Relaxed structures: SrGa2H2

In SrGa2H2, every Ga atom was replaced by Al or In. Each began in the structure of SrGa2H2, and the atoms and the lattice relaxed within its symmetry.

SrGa2H2 (P-3m1), relaxed in optB88-vdW (VASP):
{"group": "P-3m1", "cell": {"a": 4.397, "c": 4.717}, "sites": [["Ga", "2d", "1/3", "2/3", 0.4663], ["H", "2d", "1/3", "2/3", 0.1049], ["Sr", "1a", 0, 0, 0]]}

SrGa2H2 (P-3m1), relaxed in r2SCAN-L (VASP):
{"group": "P-3m1", "cell": {"a": 4.371, "c": 4.694}, "sites": [["Ga", "2d", "1/3", "2/3", 0.4629], ["H", "2d", "1/3", "2/3", 0.1055], ["Sr", "1a", 0, 0, 0]]}

SrGa2H2 (P-3m1), relaxed in HSEsol (our DFT code):
{"group": "P-3m1", "cell": {"a": 4.351, "c": 4.613}, "sites": [["Ga", "2d", "1/3", "2/3", 0.4631], ["H", "2d", "1/3", "2/3", 0.0986], ["Sr", "1a", 0, 0, 0]]}

SrGa2H2 (P-3m1), relaxed in HSE06 (our DFT code):
{"group": "P-3m1", "cell": {"a": 4.398, "c": 4.707}, "sites": [["Ga", "2d", "1/3", "2/3", 0.463], ["H", "2d", "1/3", "2/3", 0.104], ["Sr", "1a", 0, 0, 0]]}

SrAl2H2 (P-3m1), relaxed in r2SCAN (our DFT code):
{"group": "P-3m1", "cell": {"a": 4.522, "c": 4.767}, "sites": [["Al", "2d", "1/3", "2/3", 0.4592], ["H", "2d", "1/3", "2/3", 0.103], ["Sr", "1a", 0, 0, 0]]}

SrAl2H2 (P-3m1), relaxed in r2SCAN-L (VASP):
{"group": "P-3m1", "cell": {"a": 4.497, "c": 4.736}, "sites": [["Al", "2d", "1/3", "2/3", 0.4599], ["H", "2d", "1/3", "2/3", 0.1021], ["Sr", "1a", 0, 0, 0]]}

SrAl2H2 (P-3m1), relaxed in HSEsol (our DFT code):
{"group": "P-3m1", "cell": {"a": 4.5, "c": 4.606}, "sites": [["Al", "2d", "1/3", "2/3", 0.4603], ["H", "2d", "1/3", "2/3", 0.089], ["Sr", "1a", 0, 0, 0]]}

SrAl2H2 (P-3m1), relaxed in HSE06 (our DFT code):
{"group": "P-3m1", "cell": {"a": 4.525, "c": 4.705}, "sites": [["Al", "2d", "1/3", "2/3", 0.4595], ["H", "2d", "1/3", "2/3", 0.0967], ["Sr", "1a", 0, 0, 0]]}

SrIn2H2 (P-3m1), relaxed in optB88-vdW (VASP):
{"group": "P-3m1", "cell": {"a": 4.825, "c": 4.891}, "sites": [["H", "2d", "1/3", "2/3", 0.0702], ["In", "2d", "1/3", "2/3", 0.4599], ["Sr", "1a", 0, 0, 0]]}

SrIn2H2 (P-3m1), relaxed in r2SCAN (our DFT code):
{"group": "P-3m1", "cell": {"a": 4.812, "c": 4.923}, "sites": [["H", "2d", "1/3", "2/3", 0.0761], ["In", "2d", "1/3", "2/3", 0.4573], ["Sr", "1a", 0, 0, 0]]}

SrIn2H2 (P-3m1), relaxed in HSEsol (our DFT code):
{"group": "P-3m1", "cell": {"a": 4.764, "c": 4.803}, "sites": [["H", "2d", "1/3", "2/3", 0.0672], ["In", "2d", "1/3", "2/3", 0.4565], ["Sr", "1a", 0, 0, 0]]}

SrIn2H2 (P-3m1), relaxed in HSE06 (our DFT code):
{"group": "P-3m1", "cell": {"a": 4.818, "c": 4.91}, "sites": [["H", "2d", "1/3", "2/3", 0.0736], ["In", "2d", "1/3", "2/3", 0.4565], ["Sr", "1a", 0, 0, 0]]}

SrAl2H2 (P-3m1), held on the lattice of SrGa2H2, relaxed in r2SCAN (our DFT code):
{"group": "P-3m1", "cell": {"a": 4.376, "c": 4.722}, "sites": [["Al", "2d", "1/3", "2/3", 0.4586], ["H", "2d", "1/3", "2/3", 0.1007], ["Sr", "1a", 0, 0, 0]]}

SrAl2H2 (P-3m1), held on the lattice of SrGa2H2, relaxed in r2SCAN-L (VASP):
{"group": "P-3m1", "cell": {"a": 4.372, "c": 4.693}, "sites": [["Al", "2d", "1/3", "2/3", 0.46], ["H", "2d", "1/3", "2/3", 0.1005], ["Sr", "1a", 0, 0, 0]]}

SrAl2H2 (P-3m1), held on the lattice of SrGa2H2, relaxed in HSEsol (our DFT code):
{"group": "P-3m1", "cell": {"a": 4.351, "c": 4.614}, "sites": [["Al", "2d", "1/3", "2/3", 0.4593], ["H", "2d", "1/3", "2/3", 0.0906], ["Sr", "1a", 0, 0, 0]]}

SrAl2H2 (P-3m1), held on the lattice of SrGa2H2, relaxed in HSE06 (our DFT code):
{"group": "P-3m1", "cell": {"a": 4.397, "c": 4.708}, "sites": [["Al", "2d", "1/3", "2/3", 0.4588], ["H", "2d", "1/3", "2/3", 0.0977], ["Sr", "1a", 0, 0, 0]]}
